Computed properties of IrPtGe4 (P4/mmm)

IrPtGe4 was derived from IrCoGe4 (C2/m) by replacing Co by Ni, then replacing Ni by Pt.

How was it computed?
Structure relaxed by r2SCAN in our DFT code. Relaxed separately: the hybrid HSE06 (our DFT code), PBEsol (our DFT code) and the machine-learned potential MACE-MPA-0.

Computing times, on virtual CPUs of a shared AMD EPYC server
Method | k-points | One run
r2SCAN (our DFT code) | 9×9×6 | 43 s on 1 CPU
r2SCAN (GPAW) | 9×9×6 | not given
PBEsol (our DFT code) | 9×9×6 | 27 s on 1 CPU
SCAN (VASP) | 9×9×6 | not given
MS0 (VASP) | 9×9×6 | not given
HSE06 (our DFT code) | 7×7×5 | 37 s on 4 CPUs
MACE-MPA-0 | n/a | under 1 s on 1 CPU
One run is the wall time to compute the 6-atom cell from scratch, at fixed geometry with those k-points, plus any analysis of its bands, orbitals and charges, which differs between methods.

HSE06 tends to make a metal's bands too wide and its moments too large, so a GGA is often nearer to measurement. The density of states is a broadened average over interpolated bands, and can be 20% or more from the value at the Fermi level itself.

Where are the atoms?
{"space_group": "P4/mmm (No. 123)", "abc_angstrom": [4.226, 4.226, 5.909], "angles": [90, 90, 90], "sites": [["Pt", "1a", 0, 0, 0], ["Ge", "4i", 0, 0.5, 0.2552], ["Ir", "1d", 0.5, 0.5, 0.5]]}

What does the calculation predict?
Property | r2SCAN | HSE06 | PBEsol | MACE-MPA-0
Formation energy (eV/atom) | −0.271 | −0.373 | −0.331 | −0.294
Volume per atom (Å³) | 17.59 | 17.48 | 17.46 | 18.10
Bulk modulus (GPa) | n/a | n/a | 148 | 133
Density of states at E_F (states/eV per atom) | 0.22 | 0.17 | 0.24 | n/a
Shear modulus (GPa) | n/a | n/a | 29 | 27
Debye temperature from elasticity (K) | n/a | n/a | 215 | 207
Highest phonon at Γ (cm⁻¹) | 226 | 228 | 227 | 201

It has no band gap in r2SCAN. It has none in HSE06 either.

What is known of its stability?
At 0 K, r2SCAN finds no imaginary vibration at the zone centre.